La2Co2GaAs (Imm2)

This crystal was built from La2Ni2GaAs (Imm2; itself made from LaAlSi by substitution) by replacing Ni by Co.

Method
PBEsol: plane-wave DFT (VASP), gave the structure
SevenNet-0: machine-learned potential, relaxed for itself

Computing times, on virtual CPUs of a shared server
Method | k-points | One run
PBEsol (VASP) | 9×9×9 | 2.3 min on 6 CPUs
SevenNet-0 | n/a | under 1 s on 1 CPU
One run is the wall time to compute the 6-atom cell from scratch, at fixed geometry with those k-points, plus any analysis of its bands, orbitals and charges, which differs between methods.

The density of states is a broadened average over interpolated bands, and can be 20% or more from the value at the Fermi level itself. The properties listed below are for a state with no moment on Co.

Structure
The crystal is orthorhombic (Imm2). Its primitive cell in extended XYZ format, in Å:
6
Lattice="0 4.1692 0 4.1774 0 0 -2.0887 2.0846 -6.9213" pbc="T T T"
Co 0 4.169 -0.47
Co 0 2.085 -4.025
Ga 0 4.169 -2.865
As 0 2.085 -6.38
La 2.089 4.169 -5.285
La 2.089 2.085 -1.74

Properties
Formation energy (eV/atom): PBEsol gives −0.611, SevenNet-0 gives −0.645
Volume per atom (Å³): PBEsol gives 20.09, SevenNet-0 gives 20.77
Density of states at E_F (states/eV per atom): PBEsol gives 0.86

It has no band gap in PBEsol.

Stability
At 0 K, SevenNet-0 finds almost no stiffness against one strain.